Relaxed structures: VW2GeSi5

One point defect at a time was put into VW2GeSi5: Ge-on-Si antisite (site 3 of 5); Si-on-Ge antisite. The perfect cell has 36 atoms. Its lattice was held, and the atoms relaxed.

VW2GeSi5 (I4mm), relaxed in r2SCAN:
{"group": "I4mm", "cell": {"a": 3.201, "c": 23.589}, "sites": [["Ge", "2a", 0, 0, 0.5524], ["Si", "2a", 0, 0, 0.1121], ["Si", "2a", 0, 0, 0.2226], ["Si", "2a", 0, 0, 0.445], ["Si", "2a", 0, 0, 0.7788], ["Si", "2a", 0, 0, 0.8899], ["V", "2a", 0, 0, 0.9981], ["W", "2a", 0, 0, 0.3333], ["W", "2a", 0, 0, 0.668]]}

VW2GeSi5 (I4mm), relaxed in PBEsol:
{"group": "I4mm", "cell": {"a": 3.191, "c": 23.604}, "sites": [["Ge", "2a", 0, 0, 0.5524], ["Si", "2a", 0, 0, 0.1117], ["Si", "2a", 0, 0, 0.2226], ["Si", "2a", 0, 0, 0.4451], ["Si", "2a", 0, 0, 0.7787], ["Si", "2a", 0, 0, 0.8902], ["V", "2a", 0, 0, 0.9981], ["W", "2a", 0, 0, 0.3334], ["W", "2a", 0, 0, 0.6679]]}

A neutral Ge-on-Si antisite (site 3 of 5) in VW2GeSi5 (I4mm), 36-atom cell, relaxed in r2SCAN:
36
Lattice="0 -6.401 0 6.401 0 0 -1.6003 -1.6003 11.7947" pbc="T T T"
V 0.001 -6.4 0.04
V 3.2 -6.401 0.044
V 0 -3.201 0.044
V 3.2 -3.201 0.043
Si 1.599 -4.802 1.295
Si 4.802 -4.802 1.294
Si 1.599 -1.599 1.294
Si 4.802 -1.599 1.295
Si 0 -6.401 2.583
Si 3.201 -6.401 2.591
Si 0 -3.2 2.591
Si 3.201 -3.2 2.575
W 1.59 -4.811 3.92
W 4.811 -4.811 3.92
W 1.59 -1.59 3.92
W 4.811 -1.59 3.92
Si 0 -6.401 5.211
Si 3.2 -6.401 5.213
Si 0 -3.201 5.213
Ge 3.2 -3.201 5.231
Si 1.583 -4.818 6.558
Si 4.818 -4.818 6.558
Si 1.583 -1.583 6.558
Si 4.818 -1.583 6.558
W 0 -6.401 7.842
W 3.2 -6.401 7.833
W 0 -3.201 7.833
W 3.2 -3.201 7.858
Si 1.602 -4.799 9.16
Si 4.799 -4.799 9.16
Si 1.602 -1.602 9.16
Si 4.799 -1.602 9.16
Ge 0 -6.401 10.561
Ge 3.2 -6.401 10.559
Ge 0 -3.201 10.559
Ge 3.2 -3.201 10.562

A neutral Ge-on-Si antisite (site 3 of 5) in VW2GeSi5 (I4mm), 36-atom cell, relaxed in PBEsol:
36
Lattice="0 -6.3812 0 6.3812 0 0 -1.5953 -1.5953 11.8022" pbc="T T T"
V 0.001 -6.381 0.039
V 3.19 -6.381 0.042
V 0.001 -3.191 0.042
V 3.19 -3.191 0.041
Si 1.594 -4.787 1.293
Si 4.787 -4.787 1.292
Si 1.594 -1.594 1.292
Si 4.787 -1.594 1.293
Si 0 -6.381 2.579
Si 3.191 -6.381 2.587
Si 0 -3.191 2.587
Si 3.191 -3.191 2.573
W 1.585 -4.797 3.921
W 4.797 -4.797 3.921
W 1.585 -1.585 3.921
W 4.797 -1.585 3.921
Si 0 -6.381 5.217
Si 3.191 -6.381 5.218
Si 0 -3.191 5.218
Ge 3.191 -3.191 5.235
Si 1.579 -4.802 6.562
Si 4.802 -4.802 6.562
Si 1.579 -1.579 6.562
Si 4.802 -1.579 6.562
W 0 -6.381 7.849
W 3.191 -6.381 7.84
W 0 -3.191 7.84
W 3.191 -3.191 7.865
Si 1.597 -4.785 9.173
Si 4.784 -4.785 9.173
Si 1.597 -1.597 9.173
Si 4.784 -1.597 9.173
Ge 0 -6.381 10.568
Ge 3.19 -6.381 10.566
Ge 0 -3.191 10.566
Ge 3.19 -3.191 10.568

A neutral Si-on-Ge antisite in VW2GeSi5 (I4mm), 36-atom cell, relaxed in r2SCAN:
36
Lattice="0 -6.401 0 6.401 0 0 -1.6003 -1.6003 11.7947" pbc="T T T"
V 3.211 -3.19 0.033
V 6.39 -3.19 0.033
V 3.211 -0.011 0.033
V 6.39 -0.011 0.033
Si 1.6 -4.801 1.288
Si 4.801 -4.801 1.295
Si 1.6 -1.6 1.295
Si 4.801 -1.6 1.266
Si -0.002 -6.403 2.591
Si 3.203 -6.403 2.591
Si -0.002 -3.198 2.591
Si 3.203 -3.198 2.591
W 1.601 -4.8 3.928
W 4.8 -4.8 3.931
W 1.601 -1.601 3.931
W 4.8 -1.601 3.93
Si 0 -6.401 5.22
Si 3.2 -6.401 5.219
Si 0 -3.201 5.219
Si 3.2 -3.201 5.22
Si 1.599 -4.802 6.552
Si 4.803 -4.802 6.553
Si 1.599 -1.598 6.553
Si 4.803 -1.598 6.551
W 0 -6.401 7.843
W 3.2 -6.401 7.835
W 0 -3.201 7.835
W 3.2 -3.201 7.852
Si 1.617 -4.784 9.17
Si 4.784 -4.784 9.17
Si 1.617 -1.617 9.17
Si 4.784 -1.617 9.17
Ge 0 -6.401 10.551
Ge 3.2 -6.401 10.555
Ge 0 -3.201 10.555
Si 3.2 -3.201 10.564

A neutral Si-on-Ge antisite in VW2GeSi5 (I4mm), 36-atom cell, relaxed in PBEsol:
36
Lattice="0 -6.3812 0 6.3812 0 0 -1.5953 -1.5953 11.8022" pbc="T T T"
V 3.201 -3.18 0.032
V 6.371 -3.18 0.032
V 3.201 -0.01 0.032
V 6.371 -0.01 0.032
Si 1.595 -4.786 1.286
Si 4.786 -4.786 1.292
Si 1.595 -1.595 1.292
Si 4.786 -1.595 1.265
Si -0.002 -6.383 2.588
Si 3.193 -6.383 2.587
Si -0.002 -3.188 2.587
Si 3.193 -3.188 2.587
W 1.596 -4.786 3.93
W 4.786 -4.786 3.932
W 1.596 -1.596 3.932
W 4.786 -1.596 3.931
Si 0 -6.381 5.225
Si 3.191 -6.381 5.224
Si 0 -3.191 5.224
Si 3.191 -3.191 5.225
Si 1.594 -4.787 6.556
Si 4.788 -4.787 6.556
Si 1.594 -1.594 6.556
Si 4.788 -1.594 6.555
W 0 -6.381 7.85
W 3.191 -6.381 7.842
W 0 -3.191 7.842
W 3.191 -3.191 7.858
Si 1.611 -4.771 9.182
Si 4.771 -4.771 9.182
Si 1.611 -1.611 9.182
Si 4.771 -1.611 9.182
Ge 0 -6.381 10.558
Ge 3.191 -6.381 10.563
Ge 0 -3.191 10.563
Si 3.191 -3.191 10.57
